Computed properties of W5Ru3 (P-4m2)

W5Ru3 was derived from W5Mo3 (P-4m2; itself made from W by substitution) by replacing Mo by Ru.

How was it computed?
The geometry is from r2SCAN (500 eV cutoff) under symmetry constraints. Values from the hybrid HSE06 and PBEsol follow a separate relaxation.

Computing times, on virtual CPUs of a shared Intel Xeon server
Method | k-points | One run
r2SCAN | 7×7×7 | 1.9 min on 1 CPU
PBEsol | 7×7×7 | 59 s on 1 CPU
r2SCAN+SOC | 7×7×7 | 2.4 min on 1 CPU
HSE06 | 6×6×6 | 1.7 min on 4 CPUs
HISS | 6×6×6 | 97 s on 4 CPUs
One run is the wall time to compute the 8-atom cell from scratch, at fixed geometry with those k-points, plus any analysis of its bands, orbitals and charges, which differs between methods.

In a related crystal, the density of states at E_F still moved on a denser k-mesh. HSE06 tends to make a metal's bands too wide and its moments too large, so a GGA is often nearer to measurement. The density of states is a broadened average over interpolated bands, and can be 20% or more from the value at the Fermi level itself.

Where are the atoms?
The crystal is tetragonal (P-4m2). Its primitive cell in POSCAR format:
W5Ru3
1.0
4.9608 0 0
0 4.9608 0
0 0 4.9292
Ru W
3 5
Direct
0 0 0.5
0.5 0 0.7511
0 0.5 0.2489
0.7489 0.5 0.7463
0.2511 0.5 0.7463
0.5 0.7489 0.2537
0.5 0.2511 0.2537
0 0 0

What does the calculation predict?
Property | Method and value
Formation energy (eV/atom) | r2SCAN gives 0.113, HSE06 gives 0.126, PBEsol gives 0.099
Volume per atom (Å³) | r2SCAN gives 15.16, HSE06 gives 15.00, PBEsol gives 14.98
Bulk modulus (GPa) | PBEsol gives 325
Density of states at E_F (states/eV per atom) | r2SCAN gives 0.86, HSE06 gives 0.68, PBEsol gives 0.92
Shear modulus (GPa) | PBEsol gives 121
Debye temperature from elasticity (K) | PBEsol gives 363

It has no band gap in r2SCAN, and the states at the Fermi level are mainly W d and Ru d. It has none in HSE06 or HISS either.

What is known of its stability?
At 0 K, PBEsol finds an imaginary vibration in a supercell of 64 atoms, which may only come from too few k-points. In r2SCAN it is unstable against its elements.